Relaxed structures: TiFe4In

In TiFe4In, every Fe atom was replaced by Mn, Mo or Ru. Each began in the structure of TiFe4In, and the atoms and the lattice relaxed within its symmetry.

TiFe4In (F-43m), spin-polarized, relaxed in r2SCAN (our DFT code) (doubtful):
{"group": "F-43m", "cell": {"a": 6.916}, "sites": [["Fe", "16e", 0.1254, 0.1254, 0.6254], ["In", "4c", 0.25, 0.25, 0.25], ["Ti", "4a", 0, 0, 0]]}

TiFe4In (F-43m), spin-polarized, relaxed in MS-B86bl (VASP) (doubtful):
{"group": "F-43m", "cell": {"a": 6.853}, "sites": [["Fe", "16e", 0.1257, 0.1257, 0.3743], ["In", "4d", 0.25, 0.25, 0.75], ["Ti", "4a", 0, 0, 0]]}

TiFe4In (F-43m), spin-polarized, relaxed in r2SCAN+rVV10 (VASP) (doubtful):
{"group": "F-43m", "cell": {"a": 6.887}, "sites": [["Fe", "16e", 0.1253, 0.1253, 0.6253], ["In", "4c", 0.25, 0.25, 0.25], ["Ti", "4a", 0, 0, 0]]}

TiMn4In (F-43m), spin-polarized, relaxed in PBEsol (our DFT code):
{"group": "F-43m", "cell": {"a": 6.729}, "sites": [["In", "4d", 0.25, 0.25, 0.75], ["Mn", "16e", 0.1247, 0.1247, 0.3753], ["Ti", "4a", 0, 0, 0]]}

TiMn4In (F-43m), spin-polarized, relaxed in MS-B86bl (VASP) (doubtful):
{"group": "F-43m", "cell": {"a": 7.332}, "sites": [["In", "4d", 0.25, 0.25, 0.75], ["Mn", "16e", 0.1271, 0.1271, 0.3729], ["Ti", "4a", 0, 0, 0]]}

TiMn4In (F-43m), spin-polarized, relaxed in r2SCAN+rVV10 (VASP) (doubtful):
{"group": "F-43m", "cell": {"a": 7.346}, "sites": [["In", "4d", 0.25, 0.25, 0.75], ["Mn", "16e", 0.1267, 0.1267, 0.3733], ["Ti", "4a", 0, 0, 0]]}

TiMo4In (F-43m), relaxed in PBEsol (our DFT code):
{"group": "F-43m", "cell": {"a": 7.389}, "sites": [["In", "4d", 0.25, 0.25, 0.75], ["Mo", "16e", 0.1246, 0.1246, 0.3754], ["Ti", "4a", 0, 0, 0]]}

TiMo4In (F-43m), relaxed in MS-B86bl (VASP):
{"group": "F-43m", "cell": {"a": 7.441}, "sites": [["In", "4c", 0.25, 0.25, 0.25], ["Mo", "16e", 0.1246, 0.1246, 0.6246], ["Ti", "4a", 0, 0, 0]]}

TiMo4In (F-43m), relaxed in r2SCAN+rVV10 (VASP):
{"group": "F-43m", "cell": {"a": 7.431}, "sites": [["In", "4c", 0.25, 0.25, 0.25], ["Mo", "16e", 0.1245, 0.1245, 0.6245], ["Ti", "4a", 0, 0, 0]]}

TiRu4In (F-43m), relaxed in PBEsol (our DFT code):
{"group": "F-43m", "cell": {"a": 7.17}, "sites": [["In", "4d", 0.25, 0.25, 0.75], ["Ru", "16e", 0.1248, 0.1248, 0.3752], ["Ti", "4a", 0, 0, 0]]}

TiRu4In (F-43m), relaxed in MS-B86bl (VASP):
{"group": "F-43m", "cell": {"a": 7.209}, "sites": [["In", "4d", 0.25, 0.25, 0.75], ["Ru", "16e", 0.1249, 0.1249, 0.3751], ["Ti", "4a", 0, 0, 0]]}

TiRu4In (F-43m), relaxed in r2SCAN+rVV10 (VASP):
{"group": "F-43m", "cell": {"a": 7.191}, "sites": [["In", "4d", 0.25, 0.25, 0.75], ["Ru", "16e", 0.1248, 0.1248, 0.3752], ["Ti", "4a", 0, 0, 0]]}

TiRu4In (F-43m), relaxed in HSE06 (our DFT code):
{"group": "F-43m", "cell": {"a": 7.167}, "sites": [["In", "4c", 0.25, 0.25, 0.25], ["Ru", "16e", 0.1248, 0.1248, 0.6248], ["Ti", "4a", 0, 0, 0]]}

TiRu4In (F-43m), relaxed in HISS (our DFT code):
{"group": "F-43m", "cell": {"a": 7.141}, "sites": [["In", "4d", 0.25, 0.25, 0.75], ["Ru", "16e", 0.1251, 0.1251, 0.3749], ["Ti", "4a", 0, 0, 0]]}

TiMo4In (F-43m), held on the lattice of TiFe4In, relaxed in r2SCAN (our DFT code):
{"group": "F-43m", "cell": {"a": 6.915}, "sites": [["In", "4c", 0.25, 0.25, 0.25], ["Mo", "16e", 0.125, 0.125, 0.625], ["Ti", "4a", 0, 0, 0]]}

TiMo4In (F-43m), held on the lattice of TiFe4In, relaxed in PBEsol (our DFT code):
{"group": "F-43m", "cell": {"a": 6.746}, "sites": [["In", "4d", 0.25, 0.25, 0.75], ["Mo", "16e", 0.1252, 0.1252, 0.3748], ["Ti", "4a", 0, 0, 0]]}

TiMo4In (F-43m), held on the lattice of TiFe4In, relaxed in MS-B86bl (VASP):
{"group": "F-43m", "cell": {"a": 6.854}, "sites": [["In", "4d", 0.25, 0.25, 0.75], ["Mo", "16e", 0.1251, 0.1251, 0.3749], ["Ti", "4a", 0, 0, 0]]}

TiMo4In (F-43m), held on the lattice of TiFe4In, relaxed in r2SCAN+rVV10 (VASP):
{"group": "F-43m", "cell": {"a": 6.886}, "sites": [["In", "4d", 0.25, 0.25, 0.75], ["Mo", "16e", 0.125, 0.125, 0.375], ["Ti", "4a", 0, 0, 0]]}
